Computed properties of Nb2Ge (I4/mcm)

Nb2Ge was built from Ta2Ge (I4/mcm) by replacing Ta by Nb.

r2SCAN: meta-GGA DFT (our DFT code), gave the structure
HSE06: hybrid DFT (our DFT code), relaxed for itself
PBEsol: plane-wave DFT (our DFT code), relaxed for itself
PET-MAD-S 1.6: machine-learned potential, relaxed for itself

Computing times, on virtual CPUs of a shared AMD EPYC server
Method | k-points | One run
r2SCAN (our DFT code) | 9×9×9 | 40 s on 1 CPU
r2SCAN (GPAW) | 9×9×9 | not given
PBEsol (our DFT code) | 9×9×9 | 33 s on 1 CPU
r2SCAN+SOC (our DFT code) | 9×9×9 | 73 s on 1 CPU
HSEsol (our DFT code) | 7×7×7 | 29 s on 4 CPUs
HSE06 (our DFT code) | 7×7×7 | 32 s on 4 CPUs
PET-MAD-S 1.6 | n/a | under 1 s on 1 CPU
PBEsol+DMFT (w2dynamics) | 10×10×10 | not given
One run is the wall time to compute the 6-atom cell from scratch, at fixed geometry with those k-points, plus any analysis of its bands, orbitals and charges, which differs between methods. DMFT's k-points and times are for primitive cells, which can have fewer atoms, and one run covers its bands and all the iterations of its loop.

HSE06 tends to make a metal's bands too wide and its moments too large, so a GGA is often nearer to measurement. The density of states is a broadened average over interpolated bands, and can be 20% or more from the value at the Fermi level itself.

data_Nb2Ge
_symmetry_space_group_name_H-M 'I4/mcm'
_symmetry_Int_Tables_number 140
_cell_length_a 6.191
_cell_length_b 6.191
_cell_length_c 5.331
_cell_angle_alpha 90
_cell_angle_beta 90
_cell_angle_gamma 90
loop_
_atom_site_label
_atom_site_fract_x
_atom_site_fract_y
_atom_site_fract_z
Ge1 0 0 0.25
Nb1 0.3407 0.1593 0

Property | Method and value
Formation energy (eV/atom) | r2SCAN gives −0.429, HSE06 gives −0.487, PBEsol gives −0.431, PET-MAD-S 1.6 gives −0.442
Volume per atom (Å³) | r2SCAN gives 17.03, HSE06 gives 16.84, PBEsol gives 16.66, PET-MAD-S 1.6 gives 17.05
Bulk modulus (GPa) | PBEsol gives 193, PET-MAD-S 1.6 gives 161
Density of states at E_F (states/eV per atom) | r2SCAN gives 0.65, HSE06 gives 0.48, PBEsol gives 0.68
Shear modulus (GPa) | PBEsol gives 96, PET-MAD-S 1.6 gives 85
Debye temperature from elasticity (K) | PBEsol gives 434, PET-MAD-S 1.6 gives 411
Highest phonon at Γ (cm⁻¹) | PBEsol gives 305, PET-MAD-S 1.6 gives 302

It has no band gap in r2SCAN, and the states at the Fermi level are mainly Nb d. It has none in HSEsol or HSE06 either. Dynamical mean-field theory (PBEsol+DMFT in w2dynamics; U = 3 eV and J = 0.48 eV on Nb d) describes the paramagnet at 600 K. Such results depend on U and J. The paramagnet is a Fermi liquid. It has a mass enhancement of 1.1 and no large unscreened d moment.

At 0 K, PBEsol finds no imaginary vibration at the zone centre.